Relaxed structures: MgSc2Au4In

The outermost plane of In on both faces of a (11-20) film of MgSc2Au4In was replaced by Al, Ga or Sn. The film has 40 atoms in its cell. They relaxed, at the in-plane lattice that an earlier step gave it.

A (11-20) film of MgSc2Au4In, about 12 Å thick ({110} on the underlying cubic axes), relaxed in PBEsol:
40
Lattice="8.1596 0 0 -2.6995 7.6678 0 0 0 22.3866" pbc="T T F"
In 4.08 0 6.403
Mg -1.35 3.834 6.437
Au 4.134 2.912 6.512
Au 1.326 4.756 6.512
Sc 1.441 1.921 6.564
Sc 4.019 5.747 6.564
Au 6.945 0.931 6.654
Au -1.485 6.737 6.654
Sc 5.398 1.914 8.791
Au -0.098 2.862 8.817
Au 5.558 4.805 8.817
Sc 0.062 5.754 8.791
Mg 0 0 8.932
Au 2.639 0.925 8.85
In 2.73 3.834 8.894
Au 2.821 6.743 8.85
In 4.08 0 11.193
Au 6.832 0.999 11.193
Sc 1.364 1.948 11.193
Au 4.196 2.872 11.193
Mg -1.35 3.834 11.193
Au 1.264 4.796 11.193
Sc 4.096 5.719 11.193
Au -1.372 6.669 11.193
Mg 0 0 13.455
Au 2.639 0.925 13.536
In 2.73 3.834 13.493
Au 2.821 6.743 13.536
Sc 5.398 1.914 13.596
Au -0.098 2.862 13.569
Au 5.558 4.805 13.569
Sc 0.062 5.754 13.596
Au 6.945 0.931 15.732
Au -1.485 6.737 15.732
Sc 1.441 1.921 15.822
Sc 4.019 5.747 15.822
Au 4.134 2.912 15.874
Au 1.326 4.756 15.874
In 4.08 0 15.984
Mg -1.35 3.834 15.95

A (11-20) film of MgSc2Au4In, about 12 Å thick ({110} on the underlying cubic axes), relaxed in r2SCAN:
40
Lattice="8.1596 0 0 -2.6995 7.6678 0 0 0 22.3866" pbc="T T F"
In 4.08 0 6.31
Au 4.166 2.901 6.423
Mg -1.35 3.834 6.394
Au 1.294 4.767 6.423
Sc 1.448 1.929 6.503
Sc 4.012 5.739 6.503
Au 6.948 0.94 6.583
Au -1.488 6.728 6.583
Au 2.628 0.926 8.814
Sc 5.392 1.913 8.757
Au -0.1 2.853 8.804
Au 5.56 4.814 8.804
Sc 0.068 5.755 8.757
Au 2.832 6.742 8.814
Mg 0 0 8.89
In 2.73 3.834 8.854
In 4.08 0 11.193
Au 6.844 1.002 11.193
Sc 1.375 1.943 11.193
Au 4.208 2.876 11.193
Mg -1.35 3.834 11.193
Au 1.252 4.792 11.193
Sc 4.085 5.724 11.193
Au -1.384 6.665 11.193
Mg 0 0 13.497
In 2.73 3.834 13.532
Au 2.628 0.926 13.573
Sc 5.392 1.913 13.63
Au -0.1 2.853 13.583
Au 5.56 4.814 13.583
Sc 0.068 5.755 13.63
Au 2.832 6.742 13.573
Au 6.948 0.94 15.803
Au -1.488 6.728 15.803
Sc 1.448 1.929 15.884
Sc 4.012 5.739 15.884
Au 4.166 2.901 15.964
Mg -1.35 3.834 15.993
Au 1.294 4.767 15.964
In 4.08 0 16.077

A (11-20) film of MgSc2Au4In, about 12 Å thick ({110} on the underlying cubic axes), with Al for the outermost In, relaxed in PBEsol:
40
Lattice="8.1596 0 0 -2.6995 7.6678 0 0 0 22.5818" pbc="T T F"
Au 4.205 2.708 6.608
Mg -1.35 3.834 6.556
Au 1.255 4.959 6.608
Sc 1.433 1.964 6.659
Sc 4.027 5.703 6.659
Al 4.08 0 6.761
Au 6.881 0.91 6.762
Au -1.421 6.758 6.762
Au 2.662 0.91 8.907
Sc 5.417 1.924 8.942
Au -0.072 2.851 8.919
In 2.73 3.834 8.922
Au 5.533 4.816 8.919
Sc 0.043 5.744 8.942
Au 2.798 6.758 8.907
Mg 0 0 8.999
In 4.08 0 11.291
Au 6.868 0.977 11.291
Sc 1.38 1.942 11.291
Au 4.156 2.901 11.291
Mg -1.35 3.834 11.291
Au 1.304 4.767 11.291
Sc 4.08 5.726 11.291
Au -1.408 6.691 11.291
Mg 0 0 13.582
Sc 5.417 1.924 13.64
Sc 0.043 5.744 13.64
Au 2.662 0.91 13.674
Au -0.072 2.851 13.663
In 2.73 3.834 13.66
Au 5.533 4.816 13.663
Au 2.798 6.758 13.674
Al 4.08 0 15.821
Au 6.881 0.91 15.82
Au -1.421 6.758 15.82
Sc 1.433 1.964 15.923
Sc 4.027 5.703 15.923
Au 4.205 2.708 15.974
Mg -1.35 3.834 16.026
Au 1.255 4.959 15.974

A (11-20) film of MgSc2Au4In, about 12 Å thick ({110} on the underlying cubic axes), with Al for the outermost In, relaxed in r2SCAN:
40
Lattice="8.1596 0 0 -2.6995 7.6678 0 0 0 22.5818" pbc="T T F"
Au 4.244 2.686 6.506
Mg -1.35 3.834 6.505
Au 1.216 4.982 6.506
Sc 1.455 1.983 6.596
Sc 4.006 5.685 6.596
Al 4.08 0 6.711
Au 6.909 0.91 6.69
Au -1.449 6.758 6.69
Au 2.643 0.916 8.878
Sc 5.411 1.921 8.891
Au -0.073 2.843 8.897
In 2.73 3.834 8.904
Au 5.533 4.825 8.897
Sc 0.049 5.746 8.891
Au 2.817 6.752 8.878
Mg 0 0 8.97
In 4.08 0 11.291
Au 6.865 0.988 11.291
Sc 1.385 1.943 11.291
Au 4.184 2.891 11.291
Mg -1.35 3.834 11.291
Au 1.276 4.777 11.291
Sc 4.075 5.725 11.291
Au -1.405 6.679 11.291
Mg 0 0 13.612
Au 2.643 0.916 13.704
Sc 5.411 1.921 13.691
Au -0.073 2.843 13.684
In 2.73 3.834 13.678
Au 5.533 4.825 13.684
Sc 0.049 5.746 13.691
Au 2.817 6.752 13.704
Al 4.08 0 15.871
Au 6.909 0.91 15.892
Au -1.449 6.758 15.892
Sc 1.455 1.983 15.986
Sc 4.006 5.685 15.986
Au 4.244 2.686 16.076
Mg -1.35 3.834 16.077
Au 1.216 4.982 16.076

A (11-20) film of MgSc2Au4In, about 12 Å thick ({110} on the underlying cubic axes), with Ga for the outermost In, relaxed in PBEsol:
40
Lattice="8.1596 0 0 -2.6995 7.6678 0 0 0 22.5818" pbc="T T F"
Mg -1.35 3.834 6.537
Au 4.198 2.79 6.599
Au 1.262 4.878 6.599
Ga 4.08 0 6.74
Sc 1.458 1.948 6.668
Sc 4.002 5.719 6.668
Au 6.935 0.927 6.763
Au -1.475 6.741 6.763
Au 2.637 0.922 8.939
Sc 5.401 1.909 8.906
Au -0.091 2.863 8.923
In 2.73 3.834 8.949
Au 5.551 4.804 8.923
Sc 0.059 5.758 8.906
Au 2.823 6.745 8.939
Mg 0 0 9.021
In 4.08 0 11.291
Au 6.843 0.989 11.291
Sc 1.368 1.95 11.291
Au 4.176 2.882 11.291
Mg -1.35 3.834 11.291
Au 1.284 4.785 11.291
Sc 4.093 5.718 11.291
Au -1.383 6.679 11.291
Mg 0 0 13.56
Au 2.637 0.922 13.643
In 2.73 3.834 13.633
Au 2.823 6.745 13.643
Sc 5.401 1.909 13.676
Au -0.091 2.863 13.659
Au 5.551 4.804 13.659
Sc 0.059 5.758 13.676
Ga 4.08 0 15.842
Au 6.935 0.927 15.819
Au -1.475 6.741 15.819
Sc 1.458 1.948 15.914
Sc 4.002 5.719 15.914
Au 4.198 2.79 15.983
Mg -1.35 3.834 16.045
Au 1.262 4.878 15.983

A (11-20) film of MgSc2Au4In, about 12 Å thick ({110} on the underlying cubic axes), with Ga for the outermost In, relaxed in r2SCAN:
40
Lattice="8.1596 0 0 -2.6995 7.6678 0 0 0 22.5818" pbc="T T F"
Au 4.247 2.757 6.485
Mg -1.35 3.834 6.487
Au 1.213 4.911 6.485
Sc 1.48 1.97 6.609
Sc 3.98 5.697 6.609
Ga 4.08 0 6.677
Au 6.96 0.931 6.686
Au -1.5 6.736 6.686
Au 2.618 0.926 8.91
Sc 5.392 1.906 8.856
Au -0.096 2.856 8.908
In 2.73 3.834 8.927
Au 5.556 4.812 8.908
Sc 0.068 5.762 8.856
Au 2.842 6.742 8.91
Mg 0 0 8.986
In 4.08 0 11.291
Au 6.845 0.997 11.291
Sc 1.373 1.948 11.291
Au 4.198 2.877 11.291
Mg -1.35 3.834 11.291
Au 1.262 4.791 11.291
Sc 4.087 5.72 11.291
Au -1.384 6.67 11.291
Mg 0 0 13.596
Au 2.618 0.926 13.671
Sc 5.392 1.906 13.726
Au -0.096 2.856 13.674
In 2.73 3.834 13.655
Au 5.556 4.812 13.674
Sc 0.068 5.762 13.726
Au 2.842 6.742 13.671
Ga 4.08 0 15.905
Au 6.96 0.931 15.895
Au -1.5 6.736 15.895
Sc 1.48 1.97 15.973
Sc 3.98 5.697 15.973
Au 4.247 2.757 16.097
Mg -1.35 3.834 16.095
Au 1.213 4.911 16.097

A (11-20) film of MgSc2Au4In, about 12 Å thick ({110} on the underlying cubic axes), with Sn for the outermost In, relaxed in PBEsol:
40
Lattice="8.1596 0 0 -2.6995 7.6678 0 0 0 22.5818" pbc="T T F"
Sn 4.08 0 6.47
Au 4.119 2.962 6.614
Mg -1.35 3.834 6.552
Au 1.341 4.706 6.614
Sc 1.458 1.898 6.658
Sc 4.002 5.77 6.658
Au 6.966 0.946 6.751
Au -1.506 6.722 6.751
Au 2.665 0.899 8.943
Sc 5.412 1.936 8.893
Au -0.071 2.845 8.923
Au 5.531 4.823 8.923
Sc 0.048 5.732 8.893
Au 2.795 6.769 8.943
Mg 0 0 9.039
In 2.73 3.834 9.007
In 4.08 0 11.291
Au 6.833 1.01 11.291
Sc 1.385 1.933 11.291
Au 4.212 2.881 11.291
Mg -1.35 3.834 11.291
Au 1.248 4.787 11.291
Sc 4.075 5.735 11.291
Au -1.373 6.658 11.291
Mg 0 0 13.542
Au 2.665 0.899 13.639
In 2.73 3.834 13.575
Au 2.795 6.769 13.639
Sc 5.412 1.936 13.688
Au -0.071 2.845 13.659
Au 5.531 4.823 13.659
Sc 0.048 5.732 13.688
Au 6.966 0.946 15.83
Au -1.506 6.722 15.83
Sc 1.458 1.898 15.924
Sc 4.002 5.77 15.924
Au 4.119 2.962 15.968
Mg -1.35 3.834 16.03
Au 1.341 4.706 15.968
Sn 4.08 0 16.111

A (11-20) film of MgSc2Au4In, about 12 Å thick ({110} on the underlying cubic axes), with Sn for the outermost In, relaxed in r2SCAN:
40
Lattice="8.1596 0 0 -2.6995 7.6678 0 0 0 22.5818" pbc="T T F"
Sn 4.08 0 6.408
Au 4.151 2.964 6.52
Mg -1.35 3.834 6.501
Au 1.309 4.704 6.52
Sc 1.472 1.899 6.597
Sc 3.989 5.769 6.597
Au 6.974 0.962 6.677
Au -1.514 6.706 6.677
Au 2.643 0.905 8.919
Sc 5.403 1.932 8.856
Au -0.078 2.839 8.907
Au 5.538 4.829 8.907
Sc 0.057 5.736 8.856
Au 2.817 6.762 8.919
Mg 0 0 8.998
In 2.73 3.834 8.968
In 4.08 0 11.291
Au 6.843 1.013 11.291
Sc 1.389 1.934 11.291
Au 4.224 2.881 11.291
Mg -1.35 3.834 11.291
Au 1.236 4.786 11.291
Sc 4.072 5.734 11.291
Au -1.383 6.655 11.291
Mg 0 0 13.584
In 2.73 3.834 13.614
Au 2.643 0.905 13.662
Sc 5.403 1.932 13.726
Au -0.078 2.839 13.675
Au 5.538 4.829 13.675
Sc 0.057 5.736 13.726
Au 2.817 6.762 13.662
Au 6.974 0.962 15.904
Au -1.514 6.706 15.904
Sc 1.472 1.899 15.985
Sc 3.989 5.769 15.985
Au 4.151 2.964 16.062
Mg -1.35 3.834 16.081
Au 1.309 4.704 16.062
Sn 4.08 0 16.174
